Relaxed structures: Mg6Tl2N

In Mg6Tl2N, a fraction x of the Tl atoms was replaced by Ga. Every composition used one cell of 9 atoms with 2 of these sites, and the atoms and the lattice relaxed.

Mg6Tl2N (Fm-3m), relaxed in AM05 (VASP):
{"group": "Fm-3m", "cell": {"a": 8.852}, "sites": [["Mg", "24e", 0, 0, 0.2445], ["N", "4a", 0, 0, 0], ["Tl", "8c", 0.25, 0.25, 0.25]]}

Mg6Tl2N (Fm-3m), relaxed in optPBE-vdW (VASP):
{"group": "Fm-3m", "cell": {"a": 8.93}, "sites": [["Mg", "24e", 0, 0, 0.2448], ["N", "4a", 0, 0, 0], ["Tl", "8c", 0.25, 0.25, 0.25]]}

Mg6Tl2N (Fm-3m), relaxed in r2SCAN+D3(BJ) (VASP):
{"group": "Fm-3m", "cell": {"a": 8.758}, "sites": [["Mg", "24e", 0, 0, 0.2447], ["N", "4a", 0, 0, 0], ["Tl", "8c", 0.25, 0.25, 0.25]]}

Mg6TlGaN (F-43m), relaxed in PBEsol (our DFT code):
{"group": "F-43m", "cell": {"a": 8.714}, "sites": [["Ga", "4d", 0.25, 0.25, 0.75], ["Mg", "24f", 0, 0, 0.2458], ["N", "4a", 0, 0, 0], ["Tl", "4c", 0.25, 0.25, 0.25]]}

Mg6TlGaN (F-43m), relaxed in AM05 (VASP):
{"group": "F-43m", "cell": {"a": 8.72}, "sites": [["Ga", "4d", 0.25, 0.25, 0.75], ["Mg", "24f", 0, 0, 0.2457], ["N", "4a", 0, 0, 0], ["Tl", "4c", 0.25, 0.25, 0.25]]}

Mg6TlGaN (F-43m), relaxed in optPBE-vdW (VASP):
{"group": "F-43m", "cell": {"a": 8.792}, "sites": [["Ga", "4d", 0.25, 0.25, 0.75], ["Mg", "24f", 0, 0, 0.2462], ["N", "4a", 0, 0, 0], ["Tl", "4c", 0.25, 0.25, 0.25]]}

Mg6TlGaN (F-43m), relaxed in r2SCAN+D3(BJ) (VASP):
{"group": "F-43m", "cell": {"a": 8.631}, "sites": [["Ga", "4d", 0.25, 0.25, 0.75], ["Mg", "24f", 0, 0, 0.2458], ["N", "4a", 0, 0, 0], ["Tl", "4c", 0.25, 0.25, 0.25]]}

Mg6TlGaN (F-43m), relaxed in HSE06 (our DFT code):
{"group": "F-43m", "cell": {"a": 8.753}, "sites": [["Ga", "4d", 0.25, 0.25, 0.75], ["Mg", "24f", 0, 0, 0.2446], ["N", "4a", 0, 0, 0], ["Tl", "4c", 0.25, 0.25, 0.25]]}

Mg6Ga2N (Fm-3m), relaxed in AM05 (VASP):
{"group": "Fm-3m", "cell": {"a": 8.581}, "sites": [["Ga", "8c", 0.25, 0.25, 0.25], ["Mg", "24e", 0, 0, 0.247], ["N", "4a", 0, 0, 0]]}

Mg6Ga2N (Fm-3m), relaxed in optPBE-vdW (VASP):
{"group": "Fm-3m", "cell": {"a": 8.646}, "sites": [["Ga", "8c", 0.25, 0.25, 0.25], ["Mg", "24e", 0, 0, 0.2475], ["N", "4a", 0, 0, 0]]}

Mg6Ga2N (Fm-3m), relaxed in r2SCAN+D3(BJ) (VASP):
{"group": "Fm-3m", "cell": {"a": 8.496}, "sites": [["Ga", "8c", 0.25, 0.25, 0.25], ["Mg", "24e", 0, 0, 0.247], ["N", "4a", 0, 0, 0]]}
